Relaxed structures: Ag3TeF8

In Ag3TeF8, every Ag atom was replaced by Cu or Au. Each began in the structure of Ag3TeF8, and the atoms and the lattice relaxed within its symmetry.

Ag3TeF8 (C222), unstable to distortion according to a learned potential, relaxed in LDA (SIESTA) (doubtful: it relaxed to a cell whose proportions differ from the given one's by over 8%):
{"group": "C222", "cell": {"a": 5.183, "b": 10.866, "c": 6.953}, "sites": [["Ag", "2a", 0, 0, 0], ["Ag", "4k", 0.25, 0.25, 0.7636], ["F", "4g", 0, 0.1974, 0], ["F", "4h", 0, 0.1969, 0.5], ["F", "8l", 0.2359, 0.4729, 0.7217], ["Te", "2d", 0, 0, 0.5]]}

Cu3TeF8 (C222), spin-polarized, unstable to distortion according to a learned potential, relaxed in LDA (SIESTA):
{"group": "C222", "cell": {"a": 5.131, "b": 9.717, "c": 6.549}, "sites": [["Cu", "2a", 0, 0, 0], ["Cu", "4k", 0.25, 0.25, 0.7788], ["F", "4g", 0, 0.1991, 0], ["F", "4h", 0, 0.2179, 0.5], ["F", "8l", 0.2361, 0.4649, 0.742], ["Te", "2d", 0, 0, 0.5]]}

Cu3TeF8 (C222), held on the lattice of Ag3TeF8, spin-polarized, relaxed in PBEsol (GPAW):
{"group": "C222", "cell": {"a": 5.62, "b": 11.084, "c": 6.97}, "sites": [["Cu", "2a", 0, 0, 0], ["Cu", "4k", 0.25, 0.25, 0.8103], ["F", "4g", 0, 0.1828, 0], ["F", "4h", 0, 0.1862, 0.5], ["F", "8l", 0.2241, 0.0394, 0.7356], ["Te", "2d", 0, 0, 0.5]]}

Cu3TeF8 (C222), held on the lattice of Ag3TeF8, spin-polarized, relaxed in LDA (SIESTA) (doubtful: it relaxed to a cell whose proportions differ from the given one's by over 8%):
{"group": "C222", "cell": {"a": 5.181, "b": 10.869, "c": 6.951}, "sites": [["Cu", "2a", 0, 0, 0], ["Cu", "4k", 0.25, 0.25, 0.7926], ["F", "4g", 0, 0.1838, 0], ["F", "4h", 0, 0.1942, 0.5], ["F", "8l", 0.2372, 0.0516, 0.7433], ["Te", "2d", 0, 0, 0.5]]}
